Relaxed structures from a DFT study of W on Hf's site in HfO2 (Pca21)

They can include metastable forms and reference structures, such as a clean host or a free molecule. Learned potentials proposed many of the starting structures, and made any amorphous part.

A periodic cell (Hf63O128W, charge -3, atomic moments summing to 1 μB), relaxed in r2SCAN:
192
Lattice="0 10.0601 10.1175 0 10.0601 -10.1175 -10.4923 10.0601 0" pbc="T T T"
O -1.226 10.336 -8.886
O -3.843 14.907 -8.869
O -6.459 15.292 -8.86
O -9.118 19.937 -8.855
O -7.177 17.964 -8.296
O -1.964 12.973 -8.241
Hf -0.171 8.961 -7.635
Hf -2.778 11.231 -7.615
Hf -5.417 13.925 -7.601
Hf -8.05 16.288 -7.579
O -9.992 21.994 -7.607
O -1.405 10.248 -6.337
O -4.037 14.901 -6.335
O -6.665 15.268 -6.333
O -9.223 19.835 -6.298
O -0.7 7.89 -5.778
O -3.313 12.228 -5.752
O -5.945 12.918 -5.8
O -3.328 17.255 -5.792
O -5.948 17.932 -5.785
O -8.55 17.23 -5.748
O -0.694 12.991 -5.629
O -8.471 22.219 -5.58
Hf -2.428 8.898 -5.065
Hf -5.065 11.252 -5.058
Hf -7.702 13.909 -5.054
Hf -2.448 13.93 -5.053
Hf -5.073 16.252 -5.053
Hf -7.69 18.941 -5.055
Hf -10.289 21.316 -5.12
Hf -10.316 16.277 -5.043
O -1.188 5.199 -3.793
O -3.826 9.88 -3.806
O -6.45 10.225 -3.829
O -1.2 10.267 -3.822
O -9.053 14.902 -3.777
O -3.837 14.915 -3.79
O -6.45 15.258 -3.802
O -1.21 15.284 -3.798
O -9.084 19.925 -3.793
O -3.827 19.931 -3.802
O -6.457 20.308 -3.795
O -9.072 24.965 -3.783
O -1.92 7.891 -3.257
O -7.156 12.884 -3.289
O -4.553 17.272 -3.258
O -1.917 17.914 -3.299
O -4.566 12.23 -3.222
O -1.955 12.95 -3.2
O -9.796 17.269 -3.246
O -7.174 17.936 -3.232
O -9.82 22.278 -3.211
O -7.174 23.009 -3.191
Hf -0.17 8.902 -2.552
Hf -8.098 11.185 -2.589
Hf -0.142 3.793 -2.501
Hf -2.782 6.197 -2.526
Hf -5.422 8.895 -2.534
Hf -2.805 11.247 -2.539
Hf -5.491 13.911 -2.475
Hf -0.183 13.917 -2.536
Hf -8.039 16.241 -2.484
Hf -2.806 16.276 -2.525
Hf -5.434 18.945 -2.521
Hf -8.064 21.306 -2.548
O -1.554 20.146 -1.398
O -1.434 5.216 -1.273
O -4.034 9.87 -1.277
O -6.639 10.294 -1.292
O -1.426 10.26 -1.285
O -4.054 14.884 -1.255
O -6.652 15.3 -1.269
O -1.428 15.281 -1.269
O -9.303 19.946 -1.278
O -4.108 19.957 -1.268
O -6.698 20.318 -1.275
O -9.297 24.957 -1.261
O -9.333 14.939 -1.237
O -8.728 12.322 -1.014
O -0.74 2.815 -0.781
O -3.337 7.213 -0.73
O -5.966 7.905 -0.735
O -0.716 7.901 -0.731
O -3.354 12.24 -0.714
O -0.719 12.929 -0.712
O -8.588 17.292 -0.719
O -3.347 17.276 -0.734
O -0.701 17.925 -0.711
O -5.961 17.957 -0.707
O -8.579 22.301 -0.714
O -3.338 22.295 -0.713
O -5.952 22.996 -0.71
O -8.552 27.289 -0.681
O -6.047 12.904 -0.638
Hf -2.417 3.844 0.003
Hf -5.082 6.217 -0.006
Hf -7.736 8.943 -0.036
Hf -2.455 8.894 -0.015
Hf -5.092 11.233 -0.011
Hf -2.464 13.929 -0.008
Hf -5.115 16.237 -0.005
Hf -10.331 16.278 0.01
Hf -7.704 18.956 -0.007
Hf -2.445 18.973 -0.013
Hf -10.327 21.306 -0.015
Hf -5.086 21.307 -0.003
Hf -7.703 23.992 -0.007
Hf -10.312 26.335 0.013
Hf -7.884 13.706 0.212
W -10.016 11.695 0.442
O -1.222 5.234 1.238
O -6.463 10.252 1.242
O -1.218 10.256 1.238
O -9.083 19.954 1.232
O -3.838 9.882 1.252
O -3.826 14.92 1.265
O -9.079 14.999 1.325
O -6.453 15.283 1.294
O -1.213 15.287 1.26
O -3.845 19.933 1.253
O -6.459 20.32 1.252
O -9.075 24.965 1.273
O -4.543 7.209 1.796
O -1.928 7.888 1.79
O -4.575 12.239 1.821
O -1.934 12.925 1.798
O -9.775 17.302 1.81
O -4.541 17.27 1.814
O -7.164 17.972 1.814
O -1.904 17.977 1.812
O -9.797 22.302 1.796
O -4.545 22.293 1.812
O -7.162 22.986 1.79
O -9.795 27.335 1.826
O -7.207 13.011 2.067
Hf -0.138 3.807 2.516
Hf -2.789 6.189 2.515
Hf -5.43 8.89 2.523
Hf -0.184 8.89 2.508
Hf -2.813 11.243 2.522
Hf -0.178 13.928 2.526
Hf -8.013 16.281 2.549
Hf -2.787 16.294 2.527
Hf -5.407 18.963 2.515
Hf -8.039 21.301 2.505
Hf -8.056 11.23 2.567
Hf -5.402 13.948 2.561
O -9.275 19.926 3.735
O -1.399 5.228 3.771
O -4.026 9.868 3.782
O -6.611 10.239 3.792
O -1.423 10.242 3.755
O -9.248 14.875 3.815
O -4.018 14.925 3.798
O -6.628 15.316 3.822
O -1.417 15.288 3.788
O -4.031 19.945 3.783
O -6.657 20.318 3.772
O -9.299 24.959 3.8
O -0.696 7.885 4.315
O -3.322 12.235 4.331
O -0.722 12.912 4.294
O -3.326 17.281 4.335
O -5.94 17.958 4.327
O -8.569 22.298 4.284
O -5.894 12.963 4.417
O -8.573 17.259 4.353
Hf -7.688 18.948 5.035
Hf -10.33 21.28 4.998
Hf -2.442 8.875 5.055
Hf -5.068 11.231 5.061
Hf -7.675 13.921 5.079
Hf -2.435 13.921 5.063
Hf -10.319 16.254 5.062
Hf -5.066 16.276 5.066
O -9.098 19.928 6.231
O -1.201 10.248 6.268
O -3.82 14.914 6.318
O -6.444 15.289 6.334
O -9.794 22.3 6.721
O -1.924 12.912 6.848
O -4.557 12.232 6.875
O -9.796 17.26 6.881
O -4.539 17.273 6.87
O -7.166 17.948 6.853
Hf -0.178 8.92 7.623
Hf -2.789 11.228 7.593
Hf -5.414 13.919 7.593
Hf -8.058 16.282 7.6
O -9.153 19.801 8.739
O -4.044 14.913 8.846
O -6.664 15.287 8.85

A periodic cell (Hf63O128W, charge -1, atomic moments summing to 2.8 μB), relaxed in r2SCAN:
192
Lattice="0 10.0601 10.1175 0 10.0601 -10.1175 -10.4923 10.0601 0" pbc="T T T"
O -1.192 10.259 -8.882
O -3.834 14.902 -8.857
O -6.452 15.276 -8.854
O -9.067 19.883 -8.8
O -1.931 12.945 -8.269
O -7.163 17.942 -8.304
Hf -0.18 8.896 -7.596
Hf -2.777 11.23 -7.603
Hf -5.416 13.915 -7.586
Hf -8.047 16.267 -7.577
O -1.411 10.25 -6.33
O -4.046 14.905 -6.324
O -6.666 15.273 -6.323
O -9.283 19.922 -6.302
O -0.708 7.885 -5.767
O -3.321 12.228 -5.772
O -5.946 12.914 -5.779
O -8.575 17.256 -5.767
O -3.34 17.268 -5.786
O -5.96 17.945 -5.778
O -0.706 12.944 -5.719
O -8.547 22.279 -5.714
Hf -2.445 8.886 -5.056
Hf -5.067 11.233 -5.06
Hf -5.077 16.268 -5.052
Hf -7.707 18.945 -5.05
Hf -10.315 21.302 -5.058
Hf -7.698 13.913 -5.049
Hf -2.457 13.912 -5.041
Hf -10.324 16.258 -5.042
O -1.201 5.204 -3.78
O -3.828 9.871 -3.795
O -6.448 10.242 -3.8
O -1.207 10.25 -3.799
O -9.064 14.908 -3.792
O -3.832 14.908 -3.792
O -6.45 15.278 -3.794
O -1.204 15.27 -3.784
O -9.083 19.932 -3.785
O -3.835 19.925 -3.795
O -6.46 20.311 -3.793
O -9.075 24.969 -3.779
O -7.15 12.912 -3.257
O -1.908 17.917 -3.291
O -1.92 7.884 -3.245
O -4.538 12.234 -3.25
O -1.929 12.92 -3.227
O -9.792 17.266 -3.243
O -4.547 17.266 -3.245
O -7.175 17.948 -3.247
O -9.799 22.289 -3.23
O -7.173 22.986 -3.231
Hf -0.17 3.811 -2.486
Hf -2.79 6.193 -2.519
Hf -5.417 8.885 -2.526
Hf -0.175 8.889 -2.526
Hf -8.058 11.228 -2.532
Hf -2.798 11.232 -2.524
Hf -5.418 13.916 -2.525
Hf -0.177 13.915 -2.518
Hf -8.049 16.265 -2.526
Hf -2.793 16.27 -2.526
Hf -5.432 18.948 -2.522
Hf -8.051 21.295 -2.523
O -1.562 20.156 -1.373
O -1.417 5.212 -1.255
O -4.043 9.874 -1.266
O -1.422 10.244 -1.269
O -6.653 10.256 -1.27
O -9.282 14.923 -1.262
O -4.039 14.902 -1.262
O -6.658 15.288 -1.269
O -1.422 15.271 -1.26
O -9.301 19.936 -1.261
O -4.114 19.947 -1.258
O -6.695 20.305 -1.261
O -9.289 24.961 -1.257
O -8.526 12.291 -0.782
O -0.681 2.852 -0.698
O -3.331 7.206 -0.72
O -5.954 7.887 -0.721
O -0.712 7.885 -0.718
O -3.328 12.229 -0.715
O -5.934 12.934 -0.711
O -0.708 12.917 -0.71
O -8.583 17.267 -0.715
O -3.338 17.267 -0.73
O -5.963 17.943 -0.713
O -0.705 17.918 -0.71
O -8.578 22.296 -0.712
O -3.333 22.284 -0.713
O -5.956 22.98 -0.72
O -8.568 27.316 -0.703
Hf -2.419 3.821 0.012
Hf -5.072 6.198 0.001
Hf -7.697 8.896 -0.005
Hf -2.455 8.887 0.005
Hf -5.079 11.24 0.004
Hf -7.688 13.944 0.002
Hf -2.454 13.914 0.005
Hf -10.327 16.261 0.006
Hf -5.069 16.268 0.001
Hf -7.705 18.942 0.006
Hf -2.452 18.956 0.003
Hf -10.324 21.296 0.004
Hf -5.086 21.299 0.009
Hf -7.699 23.98 0.007
Hf -10.32 26.325 0.016
W -10.093 11.313 0.195
O -1.216 5.236 1.273
O -3.834 9.876 1.261
O -6.453 10.247 1.261
O -1.209 10.247 1.256
O -9.085 14.892 1.276
O -3.83 14.907 1.265
O -6.453 15.288 1.27
O -1.21 15.274 1.27
O -9.079 19.934 1.262
O -3.832 19.933 1.265
O -6.455 20.302 1.266
O -9.073 24.955 1.274
O -4.541 7.205 1.806
O -1.923 7.89 1.808
O -4.548 12.237 1.815
O -7.174 12.921 1.808
O -1.922 12.914 1.812
O -9.786 17.264 1.812
O -4.537 17.266 1.81
O -7.166 17.947 1.82
O -1.915 17.945 1.828
O -9.79 22.291 1.813
O -4.539 22.292 1.817
O -7.159 22.97 1.804
O -9.793 27.311 1.826
O -9.824 12.226 2.041
Hf -2.802 6.202 2.528
Hf -5.424 8.883 2.531
Hf -0.177 8.886 2.527
Hf -2.802 11.233 2.533
Hf -5.423 13.919 2.537
Hf -0.174 13.914 2.537
Hf -8.049 16.268 2.543
Hf -2.794 16.265 2.542
Hf -5.415 18.947 2.535
Hf -8.041 21.294 2.531
Hf -0.197 3.894 2.575
Hf -8.033 11.24 2.564
O -1.43 5.228 3.81
O -4.045 9.876 3.791
O -6.659 10.242 3.798
O -1.419 10.243 3.776
O -9.288 14.916 3.817
O -4.045 14.903 3.795
O -6.666 15.278 3.796
O -1.42 15.274 3.803
O -9.284 19.93 3.784
O -4.033 19.93 3.791
O -6.659 20.308 3.79
O -9.295 24.96 3.8
O -0.704 7.887 4.325
O -3.331 12.232 4.342
O -5.955 12.916 4.338
O -0.711 12.91 4.332
O -3.329 17.264 4.344
O -5.948 17.945 4.343
O -8.569 22.295 4.325
O -8.573 17.268 4.35
Hf -2.446 8.883 5.061
Hf -5.076 11.234 5.066
Hf -7.696 13.923 5.082
Hf -2.445 13.909 5.076
Hf -10.326 16.285 5.092
Hf -5.071 16.264 5.067
Hf -7.694 18.952 5.064
Hf -10.319 21.288 5.052
O -1.202 10.249 6.291
O -3.826 14.905 6.322
O -6.449 15.278 6.325
O -9.079 19.933 6.31
O -9.775 22.301 6.828
O -4.559 12.238 6.861
O -1.921 12.908 6.874
O -9.788 17.269 6.886
O -4.539 17.261 6.872
O -7.163 17.947 6.871
Hf -0.189 8.92 7.627
Hf -2.804 11.219 7.598
Hf -5.417 13.917 7.595
Hf -8.049 16.274 7.606
O -4.04 14.902 8.848
O -9.268 19.926 8.848
O -6.663 15.278 8.855

A periodic cell (Hf63O128W, charge +1, atomic moments summing to 1 μB), relaxed in r2SCAN:
192
Lattice="0 10.0601 10.1175 0 10.0601 -10.1175 -10.4923 10.0601 0" pbc="T T T"
O -1.157 10.3 -8.861
O -9.095 19.935 -8.874
O -3.829 14.901 -8.849
O -6.453 15.277 -8.847
O -1.927 12.931 -8.287
O -7.166 17.949 -8.299
Hf -0.169 8.881 -7.579
Hf -2.802 11.248 -7.564
Hf -5.426 13.913 -7.572
Hf -8.043 16.255 -7.573
O -1.419 10.239 -6.329
O -4.04 14.903 -6.318
O -6.663 15.275 -6.316
O -9.282 19.934 -6.334
O -0.705 7.885 -5.777
O -3.335 12.236 -5.766
O -5.956 12.914 -5.766
O -0.713 12.9 -5.792
O -8.576 17.264 -5.772
O -3.326 17.262 -5.771
O -5.949 17.944 -5.772
O -8.599 22.31 -5.831
Hf -7.699 13.915 -5.051
Hf -10.321 21.286 -5.051
Hf -2.452 8.884 -5.048
Hf -5.076 11.23 -5.046
Hf -2.452 13.915 -5.045
Hf -10.32 16.268 -5.05
Hf -5.073 16.262 -5.044
Hf -7.691 18.938 -5.043
O -1.201 5.218 -3.787
O -3.831 9.87 -3.786
O -6.457 10.25 -3.783
O -1.207 10.243 -3.793
O -9.079 14.9 -3.786
O -3.83 14.9 -3.788
O -6.453 15.273 -3.787
O -1.207 15.275 -3.791
O -9.073 19.934 -3.798
O -3.825 19.937 -3.787
O -6.447 20.303 -3.79
O -9.076 24.96 -3.793
O -9.779 22.297 -3.26
O -7.161 22.963 -3.255
O -1.915 7.878 -3.245
O -4.544 12.232 -3.239
O -7.171 12.922 -3.232
O -1.914 12.91 -3.247
O -9.782 17.262 -3.24
O -4.536 17.264 -3.241
O -7.157 17.943 -3.241
O -1.917 17.953 -3.228
Hf -0.157 3.86 -2.542
Hf -2.792 6.197 -2.511
Hf -5.417 8.877 -2.521
Hf -0.174 8.883 -2.521
Hf -8.033 11.237 -2.529
Hf -2.798 11.232 -2.517
Hf -5.417 13.917 -2.518
Hf -0.171 13.91 -2.518
Hf -8.037 16.268 -2.519
Hf -2.799 16.261 -2.516
Hf -5.411 18.947 -2.516
Hf -8.041 21.288 -2.516
O -1.411 5.153 -1.253
O -4.048 9.87 -1.257
O -6.688 10.227 -1.258
O -1.42 10.238 -1.259
O -9.281 14.883 -1.254
O -4.043 14.905 -1.255
O -6.659 15.277 -1.259
O -1.417 15.276 -1.261
O -9.286 19.926 -1.259
O -4.014 19.931 -1.259
O -6.654 20.305 -1.259
O -9.286 24.969 -1.261
O -0.687 2.751 -0.705
O -3.321 7.193 -0.708
O -5.947 7.881 -0.707
O -0.713 7.866 -0.723
O -8.624 12.204 -0.673
O -3.339 12.238 -0.714
O -5.985 12.895 -0.721
O -0.709 12.91 -0.716
O -8.572 17.252 -0.707
O -3.324 17.268 -0.707
O -5.948 17.947 -0.712
O -0.708 17.951 -0.717
O -8.579 22.293 -0.719
O -3.332 22.298 -0.714
O -5.954 22.972 -0.715
O -8.591 27.351 -0.739
Hf -2.472 3.846 0.027
Hf -5.071 6.195 0.008
Hf -7.678 8.863 0.026
Hf -2.449 8.882 0.015
W -10.291 11.238 0.01
Hf -5.07 11.232 0.012
Hf -7.692 13.93 0.014
Hf -2.448 13.915 0.013
Hf -10.317 16.261 0.013
Hf -5.07 16.269 0.015
Hf -7.692 18.942 0.013
Hf -2.44 18.951 0.01
Hf -10.318 21.291 0.013
Hf -5.071 21.291 0.012
Hf -7.697 23.969 0.011
Hf -10.323 26.321 0.007
O -1.204 5.211 1.27
O -3.828 9.871 1.272
O -6.449 10.242 1.273
O -1.204 10.242 1.272
O -9.085 14.884 1.278
O -3.829 14.905 1.271
O -6.459 15.264 1.265
O -1.208 15.285 1.271
O -9.071 19.93 1.275
O -3.806 19.945 1.273
O -6.443 20.301 1.272
O -9.077 24.966 1.266
O -9.837 12.175 1.704
O -4.541 7.198 1.817
O -1.915 7.883 1.819
O -4.547 12.233 1.814
O -7.187 12.908 1.815
O -1.919 12.916 1.816
O -9.788 17.258 1.815
O -4.538 17.265 1.818
O -7.16 17.94 1.817
O -1.917 17.971 1.814
O -9.786 22.293 1.817
O -4.543 22.299 1.815
O -7.166 22.974 1.819
O -9.781 27.325 1.81
Hf -0.186 3.862 2.541
Hf -2.797 6.208 2.543
Hf -5.406 8.88 2.546
Hf -0.171 8.883 2.544
Hf -8.019 11.21 2.536
Hf -2.794 11.234 2.541
Hf -5.418 13.914 2.545
Hf -0.174 13.914 2.538
Hf -8.045 16.266 2.543
Hf -2.797 16.269 2.54
Hf -5.416 18.944 2.548
Hf -8.043 21.292 2.544
O -1.412 5.205 3.79
O -4.04 9.874 3.803
O -6.664 10.243 3.798
O -1.418 10.246 3.805
O -9.292 14.903 3.797
O -4.042 14.904 3.798
O -6.668 15.271 3.797
O -1.419 15.276 3.8
O -9.288 19.929 3.814
O -4.043 19.935 3.802
O -6.665 20.303 3.802
O -9.287 24.963 3.798
O -3.33 12.236 4.344
O -5.959 12.908 4.341
O -0.705 12.915 4.347
O -8.576 17.26 4.345
O -3.329 17.265 4.343
O -0.709 7.883 4.351
O -5.953 17.944 4.351
O -8.576 22.29 4.351
Hf -2.453 8.886 5.072
Hf -5.067 11.235 5.076
Hf -7.699 13.912 5.065
Hf -2.449 13.915 5.068
Hf -10.319 16.261 5.067
Hf -5.072 16.263 5.072
Hf -7.695 18.939 5.07
Hf -10.322 21.296 5.074
O -1.204 10.242 6.343
O -3.824 14.903 6.33
O -6.452 15.271 6.325
O -9.069 19.919 6.361
O -4.53 12.237 6.878
O -1.905 12.915 6.878
O -9.786 17.262 6.871
O -4.534 17.257 6.881
O -7.157 17.939 6.873
O -9.775 22.296 6.87
Hf -0.181 8.871 7.598
Hf -2.79 11.244 7.602
Hf -5.423 13.914 7.598
Hf -8.04 16.256 7.59
O -1.367 10.3 8.898
O -4.044 14.898 8.858
O -6.667 15.276 8.859
O -9.35 20.015 8.89

A periodic cell (Hf63O128W, charge -4), relaxed in r2SCAN:
192
Lattice="0 10.0601 10.1175 0 10.0601 -10.1175 -10.4923 10.0601 0" pbc="T T T"
O -1.244 10.259 -8.868
O -3.844 14.911 -8.865
O -6.454 15.295 -8.862
O -9.138 19.805 -8.764
O -7.165 17.957 -8.287
O -1.954 12.97 -8.244
Hf -0.207 8.932 -7.593
Hf -2.755 11.222 -7.626
Hf -5.407 13.933 -7.611
Hf -8.048 16.306 -7.573
O -1.412 10.256 -6.314
O -4.035 14.905 -6.33
O -6.66 15.276 -6.337
O -9.257 19.878 -6.268
O -3.304 12.232 -5.755
O -5.935 12.918 -5.824
O -3.332 17.262 -5.796
O -5.952 17.939 -5.765
O -0.711 7.882 -5.745
O -8.557 17.245 -5.747
O -0.699 12.995 -5.628
O -8.5 22.255 -5.577
Hf -5.059 11.261 -5.064
Hf -7.695 13.917 -5.065
Hf -5.074 16.258 -5.052
Hf -7.7 18.959 -5.056
Hf -10.292 21.326 -5.087
Hf -2.436 8.895 -5.046
Hf -2.456 13.928 -5.039
Hf -10.313 16.259 -5.014
O -1.165 5.18 -3.767
O -3.823 9.887 -3.8
O -6.44 10.224 -3.849
O -1.201 10.269 -3.802
O -9.015 14.916 -3.773
O -3.832 14.925 -3.785
O -6.438 15.261 -3.809
O -1.208 15.29 -3.789
O -9.083 19.939 -3.775
O -3.84 19.931 -3.802
O -6.464 20.325 -3.789
O -9.07 24.986 -3.763
O -7.117 12.874 -3.344
O -4.557 17.276 -3.253
O -1.929 17.92 -3.302
O -1.921 7.894 -3.238
O -4.547 12.242 -3.232
O -1.948 12.956 -3.192
O -9.792 17.284 -3.243
O -7.18 17.954 -3.228
O -9.823 22.292 -3.191
O -7.182 23.021 -3.181
Hf -8.083 11.209 -2.627
Hf -2.77 6.189 -2.514
Hf -5.425 8.898 -2.528
Hf -0.17 8.905 -2.539
Hf -2.803 11.252 -2.533
Hf -5.482 13.923 -2.482
Hf -0.179 13.938 -2.521
Hf -8.037 16.253 -2.473
Hf -2.808 16.285 -2.515
Hf -5.444 18.949 -2.52
Hf -8.064 21.319 -2.534
Hf -0.086 3.719 -2.398
O -1.599 20.135 -1.41
O -4.033 9.88 -1.272
O -6.635 10.329 -1.335
O -1.426 10.271 -1.274
O -4.043 14.88 -1.253
O -6.626 15.324 -1.286
O -1.426 15.29 -1.264
O -9.306 19.958 -1.268
O -4.132 19.963 -1.262
O -6.707 20.327 -1.268
O -1.441 5.222 -1.249
O -8.734 12.509 -1.216
O -9.344 15.017 -1.242
O -9.297 24.986 -1.243
O -0.72 2.846 -0.688
O -3.334 7.223 -0.724
O -5.969 7.927 -0.743
O -0.713 7.912 -0.723
O -3.345 12.242 -0.709
O -6.025 12.911 -0.655
O -0.714 12.939 -0.706
O -8.59 17.312 -0.702
O -3.358 17.273 -0.729
O -0.723 17.932 -0.714
O -5.962 17.965 -0.698
O -8.58 22.314 -0.705
O -3.349 22.296 -0.72
O -5.955 23.005 -0.71
O -8.595 27.382 -0.711
Hf -2.406 3.826 0.01
Hf -5.093 6.245 -0.01
Hf -2.456 8.903 -0.011
Hf -7.758 9.08 -0.005
Hf -5.09 11.241 -0.007
Hf -2.461 13.936 -0.005
Hf -5.12 16.236 -0.006
Hf -10.344 16.287 0.018
Hf -7.702 18.962 0.004
Hf -2.453 18.974 0.002
Hf -10.328 21.314 -0.009
Hf -5.092 21.314 0.002
Hf -7.701 24.007 -0.002
Hf -10.306 26.367 0.026
Hf -7.875 13.648 0.225
W -9.712 11.496 0.328
O -1.207 10.259 1.243
O -9.084 19.956 1.238
O -1.228 5.239 1.259
O -3.813 9.892 1.259
O -6.401 10.219 1.253
O -9.107 14.948 1.328
O -3.834 14.915 1.269
O -6.461 15.292 1.302
O -1.216 15.281 1.263
O -3.856 19.933 1.257
O -6.458 20.322 1.256
O -9.068 24.969 1.279
O -4.535 7.214 1.796
O -1.921 7.888 1.791
O -4.567 12.247 1.827
O -1.929 12.925 1.794
O -9.773 17.289 1.821
O -4.548 17.263 1.825
O -1.918 17.936 1.82
O -7.17 17.97 1.827
O -9.793 22.308 1.798
O -4.533 22.296 1.808
O -7.153 22.986 1.783
O -9.817 27.301 1.857
O -7.183 13.014 2.096
O -9.991 12.028 2.405
Hf -2.795 6.19 2.511
Hf -5.427 8.884 2.538
Hf -0.183 8.887 2.507
Hf -8.095 11.254 2.542
Hf -2.81 11.253 2.529
Hf -0.175 13.937 2.527
Hf -8.022 16.261 2.541
Hf -2.796 16.272 2.54
Hf -5.407 18.959 2.518
Hf -8.032 21.305 2.502
Hf -0.168 3.836 2.559
Hf -5.406 13.953 2.571
O -1.424 10.236 3.75
O -9.269 19.92 3.735
O -1.408 5.231 3.788
O -4.026 9.876 3.787
O -6.622 10.243 3.795
O -9.259 14.892 3.832
O -4.02 14.922 3.813
O -6.633 15.323 3.83
O -1.415 15.28 3.802
O -4.029 19.945 3.785
O -6.653 20.318 3.764
O -9.298 24.953 3.812
O -0.699 7.888 4.314
O -3.319 12.237 4.347
O -0.728 12.898 4.277
O -3.327 17.28 4.345
O -5.934 17.962 4.335
O -8.56 22.297 4.27
O -5.896 12.975 4.436
O -8.571 17.262 4.352
Hf -7.684 18.95 5.027
Hf -10.328 21.275 4.98
Hf -2.45 8.882 5.051
Hf -5.08 11.236 5.056
Hf -7.678 13.935 5.095
Hf -2.413 13.915 5.096
Hf -10.316 16.272 5.078
Hf -5.063 16.279 5.079
O -9.095 19.911 6.245
O -1.205 10.249 6.259
O -3.809 14.914 6.328
O -6.436 15.299 6.344
O -9.793 22.298 6.659
O -7.166 17.959 6.847
O -4.566 12.243 6.874
O -1.905 12.901 6.877
O -9.807 17.282 6.878
O -4.535 17.277 6.874
Hf -0.198 8.942 7.622
Hf -2.811 11.232 7.592
Hf -5.416 13.931 7.598
Hf -8.068 16.323 7.629
O -4.058 14.932 8.847
O -9.289 19.977 8.785
O -6.676 15.306 8.858
